HfZr2RuN4 (P-6m2)

This crystal was built from HfZr2TiN4 (P-6m2; itself made from HfN by substitution) by replacing Ti by Ru.

How was it computed?
Structure relaxed by r2SCAN in a DFT program. Relaxed separately: the hybrid HSE06 and PBEsol.

Computing times, on virtual CPUs of a shared AMD EPYC server
Method | k-points | One run
r2SCAN | 15×15×4 | 88 s on 1 CPU
PBEsol | 15×15×4 | 61 s on 1 CPU
r2SCAN+SOC | 15×15×4 | 3.6 min on 8 CPUs
HSE06 | 12×12×3 | 50 s on 6 CPUs
One run is the wall time to compute the 8-atom cell from scratch, at fixed geometry with those k-points, plus any analysis of its bands, orbitals and charges, which differs between methods.

A machine-learned potential finds that this structure, once disturbed, distorts and gains at least 168 meV per atom. HSE06 tends to make a metal's bands too wide and its moments too large, so a GGA is often nearer to measurement. The density of states is a broadened average over interpolated bands, and can be 20% or more from the value at the Fermi level itself.

What does the calculation predict?
Formation energy (eV/atom): r2SCAN gives −1.085, HSE06 gives −0.978, PBEsol gives −1.091
Volume per atom (Å³): r2SCAN gives 11.46, HSE06 gives 11.31, PBEsol gives 11.19
Density of states at E_F (states/eV per atom): r2SCAN gives 0.46, HSE06 gives 0.31, PBEsol gives 0.52
Highest phonon at Γ (cm⁻¹): PBEsol gives 648

It has no band gap in r2SCAN, and the states at the Fermi level are mainly Ru d and Zr d. It has none in HSE06 either.

What is known of its stability?
At 0 K, PBEsol finds it unstable, with imaginary vibration at the zone centre (down to 292i cm⁻¹).

Where are the atoms?
The crystal is hexagonal (P-6m2). Its primitive cell in JSON:
{"lattice_angstrom": [[3.1454, 0.0, 0.0], [-1.5727, 2.724, 0.0], [0.0, 0.0, 10.7014]], "species": ["N", "N", "N", "N", "Ru", "Zr", "Zr", "Hf"], "fractional": [[0.6667, 0.3333, 0.8753], [0.6667, 0.3333, 0.1247], [0.6667, 0.3333, 0.379], [0.6667, 0.3333, 0.621], [0.0, 0.0, 0.5], [0.3333, 0.6667, 0.2587], [0.3333, 0.6667, 0.7413], [0.0, 0.0, 0.0]]}